Relaxed structures: TeS2

Biaxial strain was applied to TeS2 in the (0001) plane. Positive strain is tensile. The atoms and the rest of the lattice relaxed, so that the only stress is the imposed one.

TeS2 (R-3m), relaxed in rVV10 (our DFT code):
{"group": "R-3m", "cell": {"a": 3.874, "c": 17.748}, "sites": [["S", "6c", 0, 0, 0.245], ["Te", "3a", 0, 0, 0]]}

TeS2 (R-3m), relaxed in vdW-DF3-opt2 (Quantum ESPRESSO):
{"group": "R-3m", "cell": {"a": 3.814, "c": 17.719}, "sites": [["S", "6c", 0, 0, 0.245], ["Te", "3a", 0, 0, 0]]}

TeS2 (R-3m), -1% biaxial strain in the (0001) plane, relaxed in HSE06+D3 (VASP):
{"group": "R-3m", "cell": {"a": 3.733, "c": 18.585}, "sites": [["S", "6c", 0, 0, 0.2508], ["Te", "3a", 0, 0, 0]]}

TeS2 (R-3m), -1% biaxial strain in the (0001) plane, relaxed in rVV10 (our DFT code):
{"group": "R-3m", "cell": {"a": 3.836, "c": 17.912}, "sites": [["S", "6c", 0, 0, 0.2449], ["Te", "3a", 0, 0, 0]]}

TeS2 (R-3m), -1% biaxial strain in the (0001) plane, relaxed in r2SCAN+D3(BJ) (our DFT code):
{"group": "R-3m", "cell": {"a": 3.756, "c": 18.094}, "sites": [["S", "6c", 0, 0, 0.2472], ["Te", "3a", 0, 0, 0]]}

TeS2 (R-3m), -1% biaxial strain in the (0001) plane, relaxed in vdW-DF3-opt2 (Quantum ESPRESSO):
{"group": "R-3m", "cell": {"a": 3.776, "c": 17.874}, "sites": [["S", "6c", 0, 0, 0.2448], ["Te", "3a", 0, 0, 0]]}

TeS2 (R-3m), -1% biaxial strain in the (0001) plane, relaxed in LDA (CP2K):
{"group": "R-3m", "cell": {"a": 3.74, "c": 17.284}, "sites": [["S", "6c", 0, 0, 0.2422], ["Te", "3a", 0, 0, 0]]}

TeS2 (R-3m), -2% biaxial strain in the (0001) plane, relaxed in HSE06+D3 (VASP):
{"group": "R-3m", "cell": {"a": 3.695, "c": 18.682}, "sites": [["S", "6c", 0, 0, 0.2503], ["Te", "3a", 0, 0, 0]]}

TeS2 (R-3m), -2% biaxial strain in the (0001) plane, relaxed in rVV10 (our DFT code):
{"group": "R-3m", "cell": {"a": 3.797, "c": 18.069}, "sites": [["S", "6c", 0, 0, 0.2447], ["Te", "3a", 0, 0, 0]]}

TeS2 (R-3m), -2% biaxial strain in the (0001) plane, relaxed in r2SCAN+D3(BJ) (our DFT code):
{"group": "R-3m", "cell": {"a": 3.718, "c": 18.229}, "sites": [["S", "6c", 0, 0, 0.2469], ["Te", "3a", 0, 0, 0]]}

TeS2 (R-3m), -2% biaxial strain in the (0001) plane, relaxed in vdW-DF3-opt2 (Quantum ESPRESSO):
{"group": "R-3m", "cell": {"a": 3.738, "c": 18.02}, "sites": [["S", "6c", 0, 0, 0.2446], ["Te", "3a", 0, 0, 0]]}

TeS2 (R-3m), -2% biaxial strain in the (0001) plane, relaxed in LDA (CP2K):
{"group": "R-3m", "cell": {"a": 3.702, "c": 17.441}, "sites": [["S", "6c", 0, 0, 0.242], ["Te", "3a", 0, 0, 0]]}

TeS2 (R-3m), -3% biaxial strain in the (0001) plane, relaxed in HSE06+D3 (VASP):
{"group": "R-3m", "cell": {"a": 3.658, "c": 18.754}, "sites": [["S", "6c", 0, 0, 0.2498], ["Te", "3a", 0, 0, 0]]}

TeS2 (R-3m), -3% biaxial strain in the (0001) plane, relaxed in rVV10 (our DFT code):
{"group": "R-3m", "cell": {"a": 3.758, "c": 18.218}, "sites": [["S", "6c", 0, 0, 0.2445], ["Te", "3a", 0, 0, 0]]}

TeS2 (R-3m), -3% biaxial strain in the (0001) plane, relaxed in r2SCAN+D3(BJ) (our DFT code):
{"group": "R-3m", "cell": {"a": 3.68, "c": 18.355}, "sites": [["S", "6c", 0, 0, 0.2466], ["Te", "3a", 0, 0, 0]]}

TeS2 (R-3m), -3% biaxial strain in the (0001) plane, relaxed in vdW-DF3-opt2 (Quantum ESPRESSO):
{"group": "R-3m", "cell": {"a": 3.699, "c": 18.156}, "sites": [["S", "6c", 0, 0, 0.2443], ["Te", "3a", 0, 0, 0]]}

TeS2 (R-3m), -3% biaxial strain in the (0001) plane, relaxed in LDA (ABINIT):
{"group": "R-3m", "cell": {"a": 3.65, "c": 17.677}, "sites": [["S", "6c", 0, 0, 0.2431], ["Te", "3a", 0, 0, 0]]}

TeS2 (R-3m), -3% biaxial strain in the (0001) plane, other dimensions held, relaxed in HSE06+D3 (VASP):
{"group": "R-3m", "cell": {"a": 3.658, "c": 18.409}, "sites": [["S", "6c", 0, 0, 0.2483], ["Te", "3a", 0, 0, 0]]}

TeS2 (R-3m), -3% biaxial strain in the (0001) plane, other dimensions held, relaxed in rVV10 (our DFT code):
{"group": "R-3m", "cell": {"a": 3.758, "c": 17.75}, "sites": [["S", "6c", 0, 0, 0.2426], ["Te", "3a", 0, 0, 0]]}

TeS2 (R-3m), -3% biaxial strain in the (0001) plane, other dimensions held, relaxed in r2SCAN+D3(BJ) (our DFT code):
{"group": "R-3m", "cell": {"a": 3.68, "c": 17.949}, "sites": [["S", "6c", 0, 0, 0.2449], ["Te", "3a", 0, 0, 0]]}

TeS2 (R-3m), -3% biaxial strain in the (0001) plane, other dimensions held, relaxed in vdW-DF3-opt2 (Quantum ESPRESSO):
{"group": "R-3m", "cell": {"a": 3.699, "c": 17.719}, "sites": [["S", "6c", 0, 0, 0.2424], ["Te", "3a", 0, 0, 0]]}

TeS2 (R-3m), -3% biaxial strain in the (0001) plane, other dimensions held, relaxed in LDA (CP2K):
{"group": "R-3m", "cell": {"a": 3.664, "c": 17.124}, "sites": [["S", "6c", 0, 0, 0.2397], ["Te", "3a", 0, 0, 0]]}
